Computed properties of NaAgCu2Zr2S6 (Amm2)

This crystal was built from NaCuZrS3 (Cmcm) by making a 1 + 1 superlattice of Na and Ag (001) planes.

We optimised the atoms and lattice with plane-wave r2SCAN in VASP, keeping the symmetry. We then ran the hybrid HSE06 (VASP) on the result. For comparison we relaxed it with PBEsol (VASP) and the machine-learned potential PET-OMAD-S.

Computing times, on virtual CPUs of a shared AMD EPYC server
Method | k-points | One run
r2SCAN (VASP) | 7×7×3 | not given
r2SCAN (GPAW) | 7×7×3 | 7 min on 8 CPUs
PBEsol (VASP) | 7×7×3 | not given
MS2 (GPAW) | 7×7×3 | 11 min on 8 CPUs
mTASK (VASP) | 7×7×3 | not given
DD-PBE0 (VASP) | 4×4×2 | not given
HSE06 (VASP) | 4×4×2 | not given
PET-OMAD-S | n/a | under 1 s on 1 CPU
One run is the wall time to compute the 12-atom cell from scratch, at fixed geometry with those k-points, plus any analysis of its bands, orbitals and charges, which differs between methods. One run of DD-PBE0 (VASP) leaves out the run for its permittivity.

A machine-learned potential finds that this structure, once disturbed, distorts and gains at least 32 meV per atom. The formation energy's elemental references include the S8 molecule.

Method | Band gap (eV) | Formation energy (eV/atom) | Volume per atom (Å³)
r2SCAN | 0.80 | −1.201 | 19.00
HSE06 | 1.43 | n/a | n/a
PBEsol | 0.54 | −1.044 | 18.20
PET-OMAD-S | n/a | −1.057 | 18.16

In r2SCAN the gap is direct; the valence edge is mainly S p and Cu d; the conduction edge is mainly Zr d.

At 0 K, PET-OMAD-S finds almost no stiffness against one strain.

The crystal is orthorhombic (Amm2). Its primitive cell in extended XYZ format, in Å:
12
Lattice="3.6845 0 0 -1.8422 6.3168 0 0 0 9.7964" pbc="T T T"
Ag 0 3.032 2.449
Na 1.842 3.185 7.347
S 1.842 5.272 2.449
S 0 1.006 7.347
S 0 4.643 5.489
S 1.842 1.719 4.309
S 1.842 1.719 0.589
S 0 4.643 9.206
Cu 1.842 0.417 2.449
Cu 0 5.935 7.347
Zr 0 0.006 0.004
Zr 0 0.006 4.894

Na has 6 S at 2.85 to 3.00 Å; Ag has 6 S at 2.90 to 2.93 Å.